Relaxed structures from a DFT study of Ti on Hf's site in HfSiO4 (I41/amd)

They can include metastable forms and reference structures, such as a clean host or a free molecule. Learned potentials proposed many of the starting structures, and made any amorphous part.

A periodic cell (Hf15O64Si16Ti), relaxed in r2SCAN:
96
Lattice="6.5812 -6.5812 5.9708 6.5812 6.5812 5.9708 -6.5812 -6.5812 5.9708" pbc="T T T"
O -1.216 -1.646 2.65
O 1.217 -1.646 2.65
Si 0 -1.646 3.731
Hf 3.293 1.644 3.732
O 3.308 -2.864 4.149
O 3.307 -0.429 4.149
O 0 -2.863 4.812
O 0 -0.429 4.813
Hf 0 -4.943 5.218
Si 3.339 -1.647 5.231
O -4.507 -4.937 5.639
O -2.072 -4.937 5.636
O 2.072 -4.937 5.636
O 4.508 -4.937 5.638
O 2.072 1.645 5.636
O 4.508 1.644 5.639
O 2.112 -1.646 6.307
O 4.577 -1.646 6.302
Si -3.289 -4.938 6.717
Si 3.29 -4.938 6.716
Hf 0 -1.647 6.715
Ti 6.582 -1.644 6.715
Si 3.29 1.645 6.717
Hf 6.581 4.934 6.718
O 0.001 -6.154 7.125
O 6.582 -6.117 7.126
O 0 -3.718 7.131
O 6.582 -3.651 7.13
O 6.582 0.358 7.13
O 6.582 2.824 7.126
O -3.29 -6.155 7.797
O 3.291 -6.155 7.797
O -3.291 -3.72 7.795
O 3.291 -3.72 7.794
O 3.29 0.427 7.794
O 3.29 2.863 7.797
Hf -3.284 -8.227 8.214
Hf 3.285 -8.227 8.213
Si 0 -4.938 8.208
Si 6.582 -4.889 8.202
Hf 3.305 -1.647 8.204
Si 6.581 1.597 8.202
O -1.213 -8.226 8.634
O 1.214 -8.226 8.634
O -1.218 -1.645 8.619
O 1.218 -1.645 8.619
O 5.374 -1.646 8.593
O 7.788 -1.646 8.591
O -1.216 -4.945 9.289
O 1.217 -4.945 9.29
O 5.364 -4.92 9.284
O 7.8 -4.92 9.284
O 5.364 1.628 9.284
O 7.799 1.628 9.283
Si 0.001 -8.227 9.724
Hf 3.29 -4.937 9.701
Si 0 -1.646 9.702
Si 6.581 -1.646 9.68
Hf 3.291 1.645 9.701
Hf 9.872 1.644 9.703
O 3.275 -9.444 10.12
O 3.275 -7.01 10.12
O 3.297 -2.862 10.115
O 9.864 -2.863 10.114
O 3.297 -0.43 10.115
O 9.865 -0.43 10.114
O 0 -9.436 10.81
O 0.001 -7.022 10.814
O 0 -2.865 10.785
O 6.583 -2.86 10.77
O 0.001 -0.428 10.785
O 6.582 -0.433 10.77
Hf 0 -11.503 11.198
Si 3.243 -8.228 11.202
Hf -0.001 -4.951 11.198
Hf 6.582 -4.931 11.189
Si 3.292 -1.646 11.197
Si 9.871 -1.646 11.196
O 2.073 -4.937 11.609
O 4.509 -4.936 11.606
O 2.005 -8.228 12.273
O 4.47 -8.228 12.278
O 2.072 -1.646 12.274
O 4.509 -1.647 12.278
O 8.654 -1.646 12.278
O 11.091 -1.646 12.273
Si 3.292 -4.936 12.686
Hf 6.582 -1.645 12.687
O 6.582 -6.155 13.1
O 6.582 -3.719 13.096
O 3.29 -6.154 13.764
O 3.291 -3.719 13.768
Hf 3.277 -8.227 14.177
Si 6.582 -4.936 14.178
O 5.365 -4.931 15.259
O 7.798 -4.93 15.26

A periodic cell (Hf15O64Si16Ti, charge +2), relaxed in r2SCAN:
96
Lattice="6.5812 -6.5812 5.9708 6.5812 6.5812 5.9708 -6.5812 -6.5812 5.9708" pbc="T T T"
O -1.201 -1.669 2.648
O 1.225 -1.646 2.677
Si -0.005 -1.657 3.744
Hf 3.288 1.63 3.744
O 3.312 -2.854 4.152
O 3.285 -0.425 4.165
O -0.038 -2.858 4.846
O -0.045 -0.454 4.841
Hf -0.009 -4.948 5.214
Si 3.293 -1.645 5.227
O -2.084 -4.918 5.643
O 2.066 -4.892 5.625
O 4.506 -4.923 5.635
O 2.084 1.644 5.645
O 4.526 1.615 5.639
O -4.523 -4.897 5.657
O 2.091 -1.658 6.324
O 4.553 -1.61 6.297
Si -3.297 -4.909 6.731
Si 3.285 -4.911 6.705
Hf 0.03 -1.661 6.709
Si 3.306 1.634 6.722
Hf 6.613 4.942 6.753
Ti 6.367 -1.727 6.874
O 0.037 -6.165 7.115
O 6.583 -6.115 7.131
O 6.51 0.347 7.103
O 6.591 2.817 7.125
O -0.039 -3.722 7.159
O 6.575 -3.645 7.171
O -3.28 -6.136 7.808
O 3.278 -6.136 7.766
O -3.318 -3.694 7.825
O 3.309 -3.691 7.791
O 3.29 0.414 7.803
O 3.325 2.853 7.797
Hf -3.279 -8.214 8.227
Hf 3.327 -8.221 8.16
Si 0.012 -4.963 8.214
Si 6.59 -4.912 8.225
Si 6.562 1.578 8.197
Hf 3.263 -1.63 8.255
O 7.815 -1.654 8.518
O 1.251 -8.359 8.576
O 1.226 -1.656 8.623
O 5.391 -1.67 8.616
O -1.183 -1.647 8.611
O -1.181 -8.13 8.704
O -1.176 -5.039 9.339
O 1.228 -4.926 9.297
O 5.371 -4.913 9.295
O 7.804 -4.945 9.302
O 5.355 1.619 9.29
O 7.784 1.615 9.275
Si 0.072 -8.418 9.659
Hf 3.309 -4.894 9.687
Si 6.649 -1.657 9.678
Si 0.023 -1.646 9.71
Hf 3.285 1.651 9.711
Hf 9.86 1.664 9.7
O 3.332 -6.966 10.018
O 3.211 -9.422 10.107
O 9.921 -2.86 10.146
O 3.308 -2.837 10.129
O 3.299 -0.421 10.132
O 9.894 -0.429 10.143
O -0.114 -9.508 10.803
O 0.545 -7.173 10.823
O 0.011 -2.86 10.793
O 6.638 -2.866 10.76
O 0.016 -0.448 10.797
O 6.625 -0.442 10.75
Si 3.176 -8.146 11.071
Hf -0.014 -11.557 11.19
Hf 0.027 -4.858 11.212
Hf 6.581 -4.944 11.201
Si 3.314 -1.631 11.223
Si 9.908 -1.642 11.224
O 2.08 -4.93 11.615
O 4.508 -4.948 11.613
O 1.551 -7.827 11.744
O 4.134 -8.209 12.342
O 2.093 -1.64 12.298
O 4.534 -1.638 12.3
O 8.681 -1.645 12.273
O 11.126 -1.641 12.287
Si 3.296 -4.939 12.702
Hf 6.608 -1.653 12.658
O 6.583 -6.18 13.097
O 6.549 -3.731 13.103
O 3.244 -6.162 13.783
O 3.312 -3.715 13.779
Si 6.57 -4.961 14.175
Hf 3.356 -8.212 14.316
O 5.353 -4.987 15.253
O 7.788 -4.939 15.259

A periodic cell (Hf15O64Si16Ti, charge -2, atomic moments summing to 1.8 μB), relaxed in r2SCAN:
96
Lattice="6.5812 -6.5812 5.9708 6.5812 6.5812 5.9708 -6.5812 -6.5812 5.9708" pbc="T T T"
O -1.224 -1.642 2.663
O 1.225 -1.641 2.664
Si 0 -1.639 3.729
Hf 3.29 1.645 3.727
O 3.299 -2.863 4.135
O 3.289 -0.432 4.142
O 0 -2.857 4.806
O 0 -0.419 4.799
Hf -0.001 -4.934 5.225
Si 3.297 -1.65 5.233
O -4.492 -4.957 5.624
O 4.492 -4.957 5.623
O -2.069 -4.933 5.647
O 2.07 -4.934 5.645
O 2.071 1.641 5.642
O 4.497 1.658 5.627
O 4.461 -1.66 6.335
O 2.044 -1.649 6.279
Si -3.293 -4.939 6.716
Si 3.293 -4.939 6.715
Hf 0 -1.643 6.72
Si 3.294 1.644 6.715
Hf 6.583 4.951 6.701
Ti 6.582 -1.558 6.852
O 0.001 -6.143 7.129
O 6.581 -3.773 7.075
O 0.001 -3.721 7.13
O 6.581 0.544 7.109
O 6.581 -6.19 7.164
O 6.581 2.936 7.16
O -3.297 -6.159 7.791
O 3.297 -6.157 7.791
O -3.281 -3.735 7.803
O 3.281 -3.736 7.803
O 3.302 0.436 7.797
O 3.29 2.864 7.789
Hf -3.282 -8.226 8.212
Hf 3.282 -8.226 8.216
Si 0 -4.935 8.214
Si 6.582 -4.925 8.191
Hf 3.338 -1.65 8.185
Si 6.582 1.699 8.213
O -1.218 -8.196 8.593
O 1.218 -8.196 8.592
O -1.221 -1.646 8.619
O 1.221 -1.646 8.618
O 5.314 -1.66 8.738
O 7.849 -1.659 8.739
O -1.224 -4.934 9.277
O 1.225 -4.933 9.276
O 5.367 -4.926 9.291
O 7.795 -4.926 9.292
O 5.365 1.674 9.302
O 7.798 1.674 9.303
Si 0 -8.241 9.7
Hf 3.291 -4.936 9.704
Si 0 -1.653 9.699
Si 6.581 -1.645 9.728
Hf 3.282 1.638 9.704
Hf 9.88 1.639 9.699
O 3.284 -9.445 10.106
O 3.294 -7.012 10.113
O 3.265 -2.875 10.128
O 9.898 -2.875 10.128
O 3.282 -0.425 10.122
O 9.882 -0.426 10.122
O 0 -9.591 10.539
O 0 -6.998 10.718
O -0.001 -2.878 10.772
O 6.582 -2.86 10.821
O -0.001 -0.436 10.783
O 6.582 -0.419 10.807
Hf 0.002 -11.469 11.211
Si 3.285 -8.232 11.203
Hf 0.003 -4.999 11.219
Hf 6.58 -4.93 11.189
Si 3.286 -1.648 11.188
Si 9.877 -1.648 11.189
O 2.085 -4.923 11.599
O 4.511 -4.941 11.615
O 4.538 -8.231 12.248
O 2.12 -8.242 12.304
O 2.08 -1.642 12.277
O 4.505 -1.647 12.264
O 8.658 -1.648 12.265
O 11.083 -1.642 12.279
Si 3.288 -4.938 12.687
Hf 6.58 -1.643 12.7
O 6.582 -6.152 13.077
O 6.582 -3.724 13.12
O 3.28 -6.146 13.768
O 3.292 -3.716 13.759
Hf 3.243 -8.23 14.152
Si 6.581 -4.956 14.183
O 5.344 -5.011 15.226
O 7.819 -5.011 15.225

A periodic cell (Hf15O64Si16Ti, charge -1, atomic moments summing to 0.9 μB), relaxed in r2SCAN:
96
Lattice="6.5812 -6.5812 5.9708 6.5812 6.5812 5.9708 -6.5812 -6.5812 5.9708" pbc="T T T"
O -1.218 -1.647 2.653
O 1.218 -1.647 2.654
Si 0 -1.646 3.731
Hf 3.29 1.645 3.728
O 3.288 -2.862 4.141
O 3.288 -0.43 4.142
O 0 -2.864 4.809
O 0 -0.429 4.809
Hf 0 -4.941 5.219
Si 3.298 -1.646 5.229
O -4.498 -4.945 5.634
O -2.069 -4.936 5.641
O 2.07 -4.936 5.64
O 4.498 -4.945 5.633
O 2.07 1.644 5.64
O 4.499 1.653 5.633
O 2.062 -1.646 6.293
O 4.489 -1.646 6.314
Si -3.288 -4.939 6.717
Si 3.288 -4.939 6.716
Hf 0 -1.645 6.725
Ti 6.582 -1.647 6.717
Si 3.288 1.647 6.716
Hf 6.583 4.936 6.708
O 0.001 -6.154 7.131
O 6.581 -6.166 7.14
O 0.001 -3.723 7.132
O 6.581 -3.739 7.119
O 6.581 0.447 7.119
O 6.581 2.874 7.14
O -3.29 -6.159 7.792
O 3.291 -6.158 7.792
O -3.281 -3.729 7.799
O 3.282 -3.73 7.799
O 3.283 0.437 7.799
O 3.292 2.865 7.793
Hf -3.287 -8.227 8.213
Hf 3.287 -8.227 8.215
Si 0 -4.939 8.213
Si 6.582 -4.93 8.204
Hf 3.325 -1.647 8.185
Si 6.582 1.637 8.204
O -1.215 -8.227 8.622
O 1.216 -8.227 8.621
O -1.221 -1.647 8.623
O 1.221 -1.646 8.622
O 5.354 -1.646 8.638
O 7.808 -1.646 8.638
O -1.219 -4.941 9.287
O 1.22 -4.941 9.286
O 5.365 -4.94 9.291
O 7.797 -4.94 9.292
O 5.365 1.647 9.291
O 7.797 1.647 9.292
Si 0 -8.228 9.715
Hf 3.29 -4.935 9.704
Si 0 -1.646 9.702
Si 6.581 -1.646 9.689
Hf 3.288 1.643 9.704
Hf 9.874 1.644 9.699
O 3.295 -9.443 10.112
O 3.294 -7.011 10.112
O 3.294 -2.866 10.117
O 9.869 -2.865 10.117
O 3.295 -0.426 10.117
O 9.869 -0.427 10.117
O 0 -9.455 10.765
O 0 -7.001 10.766
O -0.001 -2.867 10.781
O 6.582 -2.861 10.782
O 0 -0.426 10.781
O 6.582 -0.431 10.782
Hf 0.002 -11.484 11.22
Si 3.284 -8.227 11.2
Hf 0.002 -4.972 11.22
Hf 6.58 -4.933 11.189
Si 3.293 -1.646 11.19
Si 9.87 -1.646 11.19
O 2.083 -4.928 11.605
O 4.512 -4.937 11.612
O 2.093 -8.228 12.284
O 4.521 -8.228 12.263
O 2.077 -1.647 12.271
O 4.508 -1.646 12.272
O 8.655 -1.646 12.273
O 11.086 -1.647 12.272
Si 3.293 -4.935 12.688
Hf 6.581 -1.647 12.687
O 6.582 -6.15 13.102
O 6.582 -3.719 13.102
O 3.299 -6.145 13.77
O 3.29 -3.715 13.763
Hf 3.256 -8.227 14.153
Si 6.581 -4.935 14.184
O 5.362 -4.934 15.258
O 7.801 -4.934 15.257

A periodic cell (Hf41O168Si42Ti), relaxed in r2SCAN:
252
Lattice="-13.1625 0 5.9708 -6.5812 -13.1625 0 3.2906 3.2906 14.927" pbc="T T T"
O -4.577 -8.226 0.333
Si -3.291 -4.936 0.746
O -6.581 -12.683 1.155
O -6.581 -10.229 1.157
O -9.874 -12.732 1.827
O -3.293 -6.152 1.825
O -3.289 -3.72 1.827
Si -6.582 -11.461 2.233
Si -6.581 -4.991 2.233
Hf -3.291 -1.645 2.238
O -7.789 -8.226 2.626
O -5.377 -8.225 2.625
O -5.367 -1.659 2.648
O -1.214 -1.631 2.648
O -11.948 -11.518 3.32
O -7.797 -11.49 3.315
O -7.796 -4.962 3.315
O -5.366 -4.962 3.315
Hf -9.872 -11.515 3.731
Si -6.583 -8.226 3.712
Hf -9.87 -4.938 3.731
Hf -3.29 -4.937 3.731
Si -6.582 -1.654 3.731
O -9.868 -9.44 4.142
O -9.868 -7.013 4.142
O -3.301 -7.012 4.141
O -9.871 -2.862 4.146
O -3.289 -2.861 4.143
O -3.29 -0.429 4.143
O -13.172 -9.44 4.814
O -6.584 -9.437 4.801
O -13.172 -7.011 4.814
O -6.584 -7.015 4.802
O -6.582 -2.87 4.81
O -6.582 -0.435 4.808
O 0 -0.42 4.81
Hf -13.164 -11.519 5.223
Hf -6.582 -11.51 5.222
Si -9.879 -8.226 5.225
Hf -13.163 -4.929 5.226
Hf -6.58 -4.943 5.223
Si -9.872 -1.645 5.225
Si -3.29 -1.645 5.223
O -17.67 -11.513 5.638
O -15.238 -11.518 5.636
O -11.089 -11.515 5.637
O -8.656 -11.516 5.635
O -11.088 -4.937 5.637
O -8.655 -4.936 5.636
O -4.505 -4.935 5.636
O -2.073 -4.937 5.636
O -15.286 -8.225 6.31
O -11.099 -8.226 6.302
O -8.663 -8.226 6.305
O -4.511 -8.226 6.304
O -11.088 -1.639 6.305
O -8.655 -1.646 6.304
O -4.506 -1.646 6.303
O -2.074 -1.644 6.304
Si -16.454 -11.515 6.717
Si -9.872 -11.517 6.716
Hf -13.182 -8.223 6.715
Hf -6.586 -8.226 6.711
Si -9.871 -4.936 6.716
Si -3.289 -4.936 6.717
Hf -13.162 -1.625 6.718
Hf -6.58 -1.648 6.717
O -13.17 -10.299 7.128
O -6.584 -10.298 7.127
O -6.579 -6.154 7.127
O -13.169 -6.146 7.128
O -13.162 -3.709 7.13
O -6.577 -3.721 7.131
O -6.581 0.43 7.128
O 0.001 0.431 7.131
O -16.457 -10.299 7.795
O -9.873 -10.301 7.797
O -9.873 -6.151 7.797
O -3.289 -6.152 7.797
O -9.871 -3.719 7.796
O -3.288 -3.72 7.797
O -9.871 0.432 7.798
O -3.291 0.429 7.796
Si -13.165 -11.515 8.209
Si -6.582 -11.514 8.209
Hf -16.475 -8.225 8.204
Hf -9.879 -8.227 8.209
Hf -3.294 -8.226 8.21
Si -13.163 -4.928 8.209
Si -6.577 -4.938 8.21
Hf -9.87 -1.644 8.21
Hf -3.289 -1.646 8.21
O -14.388 -8.225 8.618
O -11.955 -8.224 8.619
O -7.801 -8.226 8.622
O -5.368 -8.225 8.622
O -11.947 -1.631 8.619
O -7.796 -1.646 8.623
O -5.364 -1.647 8.623
O -1.214 -1.645 8.623
O -18.53 -11.491 9.286
O -14.38 -11.517 9.29
O -11.948 -11.515 9.289
O -14.378 -4.932 9.29
O -11.946 -4.932 9.29
O -7.795 -4.938 9.289
O -5.361 -4.938 9.292
O -1.217 1.648 9.289
O 1.215 1.648 9.29
Hf -16.455 -11.514 9.702
Si -13.171 -8.225 9.699
Si -6.585 -8.226 9.702
Hf -9.868 -4.936 9.703
Hf -3.286 -4.936 9.708
Si -13.162 -1.636 9.702
Si -6.579 -1.647 9.703
Si 0.002 -1.646 9.704
Hf -3.292 1.644 9.703
O -16.464 -9.44 10.112
O -9.876 -9.443 10.116
O -9.875 -7.011 10.116
O -3.29 -7.01 10.116
O -9.872 -2.86 10.114
O -3.288 -2.863 10.115
O -9.873 -0.428 10.116
O -3.29 -0.431 10.117
O -13.167 -9.441 10.781
O -6.582 -9.442 10.783
O -13.167 -7.009 10.781
O -6.583 -7.01 10.784
O -13.161 -2.855 10.78
O -6.58 -2.863 10.783
O -6.579 -0.43 10.783
O -0.001 -0.429 10.783
Si -16.458 -8.226 11.194
Si -9.874 -8.227 11.196
Si -3.291 -8.224 11.197
Hf -13.16 -4.934 11.195
Hf -6.573 -4.937 11.198
Si -9.871 -1.645 11.195
Si -3.289 -1.648 11.196
Hf -6.582 1.646 11.195
Hf -0.001 1.646 11.195
O -17.671 -11.516 11.607
O -15.238 -11.515 11.608
O -11.082 -4.936 11.611
O -8.647 -4.937 11.61
O -4.499 -4.935 11.617
O -2.075 -4.936 11.617
O -4.507 1.64 11.609
O -2.076 1.641 11.609
O 2.074 1.65 11.61
O -15.241 -8.226 12.273
O -11.089 -8.228 12.277
O -8.657 -8.228 12.276
O -4.505 -8.217 12.279
O -4.504 -1.657 12.278
O -2.076 -1.655 12.279
O -11.086 -1.647 12.276
O -8.654 -1.648 12.275
Hf -13.165 -8.226 12.687
Hf -6.58 -8.225 12.689
Si -9.863 -4.939 12.689
Si -3.287 -4.936 12.706
Hf -13.161 -1.642 12.688
Hf -6.578 -1.647 12.689
Hf -0.001 -1.647 12.689
Si -9.873 1.646 12.688
Si -3.291 1.636 12.691
O -13.162 -10.302 13.101
O -6.582 -10.301 13.101
O -13.159 -6.151 13.101
O -6.555 -6.151 13.105
O -13.159 -3.719 13.101
O -6.556 -3.722 13.105
O -6.582 0.428 13.101
O 0 0.429 13.102
O -16.456 -10.301 13.768
O -9.872 -10.31 13.771
O -9.859 -6.153 13.772
O -3.288 -6.142 13.793
O -9.858 -3.724 13.772
O -3.288 -3.731 13.794
O -9.872 0.429 13.768
O -3.291 0.419 13.772
Hf -9.871 -8.235 14.182
Hf -3.291 -8.204 14.187
Si -13.154 -4.935 14.183
Si -6.527 -4.936 14.188
Hf -3.29 -1.667 14.187
Hf -9.869 -1.646 14.182
Si -6.582 1.643 14.181
Si -0.001 1.645 14.181
O -14.38 -8.226 14.593
O -11.946 -8.228 14.595
O -7.797 -8.229 14.592
O -5.365 -8.223 14.595
O -11.944 -1.646 14.595
O -7.795 -1.646 14.593
O -5.363 -1.65 14.595
O -1.216 -1.649 14.594
O -14.372 -4.935 15.264
O -11.935 -4.937 15.26
O -7.748 -4.938 15.267
O -5.293 -4.936 15.262
O -7.798 1.644 15.261
O -5.365 1.638 15.261
O -1.217 1.64 15.261
O 1.216 1.651 15.262
Si -13.163 -8.227 15.674
Si -6.581 -8.226 15.673
Hf -9.854 -4.94 15.673
Ti -3.289 -4.934 15.67
Si -6.58 -1.647 15.674
Hf -9.873 1.646 15.675
Hf -3.292 1.624 15.674
O -9.872 -9.454 16.087
O -16.453 -9.441 16.088
O -9.867 -7.016 16.086
O -9.866 -2.864 16.086
O -3.29 -2.933 16.085
O -3.29 -0.48 16.081
O -9.872 -0.43 16.087
O -13.165 -9.444 16.753
O -13.162 -7.011 16.755
O -6.58 -7.01 16.753
O -13.16 -2.862 16.755
O -6.579 -2.864 16.753
O -6.583 -0.432 16.755
Si -9.872 -8.234 17.165
Hf -13.162 -4.937 17.167
Hf -6.562 -4.936 17.16
Si -9.871 -1.647 17.166
Hf -6.584 1.643 17.166
O -11.088 -4.937 17.577
O -8.653 -4.937 17.578
O -8.657 1.649 17.581
O -4.505 1.631 17.575
O -15.239 -8.218 18.25
O -11.089 -8.229 18.245
O -11.088 -1.646 18.246
O -8.656 -1.646 18.248
Hf -13.164 -8.226 18.659
Si -9.873 -4.935 18.657
Si -9.873 1.653 18.663
O -13.185 -6.151 19.075
O -13.185 -3.721 19.075
O -6.58 2.861 19.071
O -9.873 0.437 19.742
O -9.873 2.87 19.744
Si -13.215 -4.936 20.157
O -11.947 -1.643 20.562

A periodic cell (Hf41O168Si42Ti, charge +2), relaxed in r2SCAN:
252
Lattice="-13.1625 0 5.9708 -6.5812 -13.1625 0 3.2906 3.2906 14.927" pbc="T T T"
Si -3.291 -4.949 0.755
O -6.589 -12.69 1.151
O -6.605 -10.224 1.199
O -9.888 -12.723 1.836
O -3.332 -6.166 1.846
O -3.286 -3.726 1.828
Si -6.6 -5.005 2.219
Hf -3.292 -1.641 2.235
Si -6.59 -11.495 2.252
O -5.366 -8.226 2.546
O -7.785 -8.247 2.646
O -1.217 -1.633 2.643
O -5.371 -1.653 2.65
O -11.959 -11.495 3.329
O -7.809 -11.499 3.321
O -7.806 -4.97 3.309
O -5.376 -4.976 3.295
Hf -9.884 -11.524 3.739
Si -6.528 -8.232 3.715
Hf -9.875 -4.929 3.733
Hf -3.301 -4.915 3.731
Si -6.586 -1.654 3.734
O -9.881 -9.437 4.146
O -9.874 -7.017 4.144
O -9.873 -2.861 4.146
O -3.299 -2.857 4.137
O -3.299 -0.427 4.143
O -3.28 -7.016 4.182
O -13.235 -9.432 4.84
O -6.539 -9.445 4.786
O -13.24 -7.029 4.832
O -6.547 -7.017 4.784
O -6.583 -2.871 4.81
O -6.59 -0.434 4.811
O -0.002 -0.423 4.805
Hf -13.18 -11.531 5.232
Hf -6.586 -11.522 5.229
Si -9.872 -8.227 5.231
Hf -13.168 -4.933 5.223
Hf -6.584 -4.935 5.216
Si -9.875 -1.643 5.227
Si -3.296 -1.642 5.222
O -17.696 -11.481 5.649
O -15.262 -11.489 5.64
O -11.102 -11.508 5.643
O -8.666 -11.513 5.635
O -11.093 -4.949 5.638
O -8.657 -4.942 5.631
O -4.508 -4.934 5.623
O -2.073 -4.933 5.628
O -11.105 -8.225 6.297
O -8.655 -8.227 6.302
O -4.507 -8.228 6.326
O -11.093 -1.641 6.305
O -8.658 -1.643 6.308
O -4.511 -1.643 6.303
O -2.078 -1.644 6.297
O -15.644 -8.207 6.366
Si -16.475 -11.486 6.728
Si -9.88 -11.514 6.72
Hf -13.13 -8.23 6.709
Hf -6.577 -8.226 6.724
Si -9.873 -4.939 6.715
Si -3.291 -4.937 6.704
Hf -13.164 -1.649 6.723
Hf -6.583 -1.65 6.724
O -13.189 -10.29 7.136
O -6.589 -10.294 7.121
O -13.182 -6.167 7.128
O -6.571 -6.153 7.124
O -13.169 -3.727 7.125
O -6.572 -3.724 7.133
O -6.59 0.435 7.127
O -0.001 0.439 7.121
O -16.513 -10.265 7.813
O -9.876 -10.295 7.797
O -9.87 -6.157 7.794
O -3.293 -6.152 7.791
O -9.872 -3.72 7.793
O -3.296 -3.722 7.788
O -3.298 0.432 7.802
O -9.877 0.451 7.799
Si -13.172 -11.516 8.213
Si -6.585 -11.511 8.206
Hf -9.854 -8.228 8.223
Hf -3.288 -8.237 8.225
Si -13.17 -4.943 8.206
Si -6.574 -4.94 8.212
Hf -9.87 -1.642 8.204
Hf -3.289 -1.642 8.202
Hf -16.393 -8.218 8.355
O -14.352 -8.23 8.601
O -11.937 -8.231 8.607
O -7.791 -8.216 8.624
O -5.365 -8.226 8.625
O -5.36 -1.655 8.623
O -11.949 -1.633 8.611
O -7.793 -1.642 8.627
O -1.217 -1.621 8.601
O -18.533 -11.51 9.291
O -14.39 -11.513 9.29
O -11.953 -11.514 9.29
O -14.389 -4.948 9.281
O -11.95 -4.943 9.28
O -7.79 -4.941 9.292
O -5.36 -4.942 9.308
O -1.221 1.649 9.287
O 1.214 1.653 9.284
Hf -16.46 -11.537 9.712
Si -13.136 -8.231 9.702
Si -6.577 -8.219 9.708
Hf -9.87 -4.935 9.693
Hf -3.284 -4.938 9.659
Si -13.163 -1.639 9.695
Si -6.574 -1.649 9.704
Si 0.001 -1.627 9.676
Hf -3.294 1.641 9.703
O -9.87 -9.444 10.116
O -9.868 -7.013 10.113
O -3.325 -7.013 10.125
O -9.869 -2.864 10.106
O -3.253 -2.881 10.111
O -9.87 -0.433 10.11
O -3.311 -0.442 10.132
O -16.44 -9.438 10.152
O -13.161 -9.447 10.777
O -6.589 -9.438 10.783
O -13.16 -7.013 10.771
O -6.568 -7.003 10.792
O -13.164 -2.858 10.767
O -6.573 -2.864 10.789
O -6.555 -0.438 10.792
O 0.003 -0.42 10.772
Si -16.443 -8.228 11.244
Si -9.868 -8.227 11.196
Si -3.302 -8.247 11.189
Hf -13.159 -4.932 11.178
Hf -6.588 -4.931 11.2
Si -9.868 -1.652 11.19
Si -3.277 -1.671 11.195
Hf -6.582 1.641 11.197
Hf 0 1.658 11.187
O -2.05 -5.065 11.545
O -17.668 -11.522 11.605
O -15.235 -11.528 11.609
O -11.079 -4.937 11.597
O -8.643 -4.937 11.607
O -4.506 1.645 11.612
O -2.073 1.645 11.61
O 2.072 1.637 11.602
O -4.483 -4.847 11.68
O -4.517 -8.268 12.27
O -15.224 -8.228 12.301
O -11.084 -8.228 12.275
O -8.654 -8.225 12.278
O -4.464 -1.749 12.321
O -11.083 -1.648 12.267
O -8.65 -1.65 12.27
O -2.064 -1.638 12.282
Si -3.227 -5.132 12.633
Hf -13.15 -8.233 12.692
Hf -6.588 -8.235 12.692
Si -9.866 -4.937 12.679
Hf -13.16 -1.636 12.673
Hf -6.585 -1.645 12.691
Hf 0.017 -1.601 12.656
Si -9.871 1.64 12.688
Si -3.288 1.663 12.685
O -13.161 -10.309 13.1
O -6.587 -10.297 13.102
O -13.153 -6.156 13.077
O -6.562 -6.155 13.113
O -13.154 -3.712 13.076
O -6.582 -3.719 13.118
O -6.565 0.419 13.105
O -0.001 0.439 13.102
O -16.453 -10.304 13.765
O -9.87 -10.3 13.779
O -3.401 -6.231 13.768
O -9.86 -6.149 13.766
O -2.753 -3.885 13.792
O -9.858 -3.725 13.766
O -9.869 0.424 13.768
O -3.29 0.438 13.772
Si -13.155 -4.933 14.141
Hf -3.311 -8.278 14.17
Hf -9.871 -8.226 14.181
Si -6.578 -4.939 14.18
Hf -9.869 -1.646 14.173
Hf -3.27 -1.557 14.191
Si -6.577 1.639 14.183
Si -0.004 1.653 14.184
O -14.376 -8.224 14.602
O -11.943 -8.234 14.59
O -7.802 -8.22 14.598
O -5.369 -8.23 14.604
O -7.787 -1.652 14.589
O -5.349 -1.666 14.594
O -1.217 -1.653 14.599
O -11.941 -1.631 14.575
O -1.761 -4.534 14.712
O -14.37 -4.935 15.22
O -11.941 -4.939 15.228
O -5.311 -4.908 15.245
O -7.766 -4.947 15.287
O -7.794 1.637 15.262
O -5.359 1.637 15.263
O -1.222 1.642 15.264
O 1.213 1.653 15.263
Si -13.155 -8.236 15.674
Si -6.589 -8.221 15.679
Hf -9.873 -4.941 15.654
Si -6.574 -1.658 15.672
Hf -9.872 1.632 15.666
Hf -3.293 1.658 15.695
Ti -3.515 -5.017 15.843
O -3.365 -2.941 16.049
O -16.448 -9.454 16.077
O -9.876 -9.441 16.097
O -9.874 -7.006 16.086
O -9.87 -2.877 16.083
O -3.287 -0.475 16.076
O -9.863 -0.441 16.08
O -13.143 -7.016 16.748
O -6.573 -6.991 16.749
O -13.17 -2.853 16.705
O -6.58 -2.881 16.749
O -13.162 -9.449 16.758
O -6.577 -0.443 16.756
Hf -13.146 -4.933 17.079
Si -9.881 -8.22 17.172
Hf -6.644 -4.934 17.206
Si -9.865 -1.656 17.158
Hf -6.586 1.639 17.163
O -11.107 -4.957 17.558
O -8.681 -4.939 17.606
O -8.657 1.632 17.577
O -4.509 1.633 17.578
O -15.249 -8.234 18.243
O -8.657 -1.671 18.248
O -11.084 -1.644 18.236
O -11.098 -8.219 18.254
Hf -13.173 -8.236 18.657
Si -9.92 -4.944 18.663
Si -9.876 1.626 18.652
O -13.146 -3.679 18.962
O -13.264 -6.137 19.053
O -6.59 2.866 19.077
O -9.878 0.417 19.739
O -9.874 2.839 19.739
Si -13.3 -4.861 20.014
O -11.954 -1.665 20.563
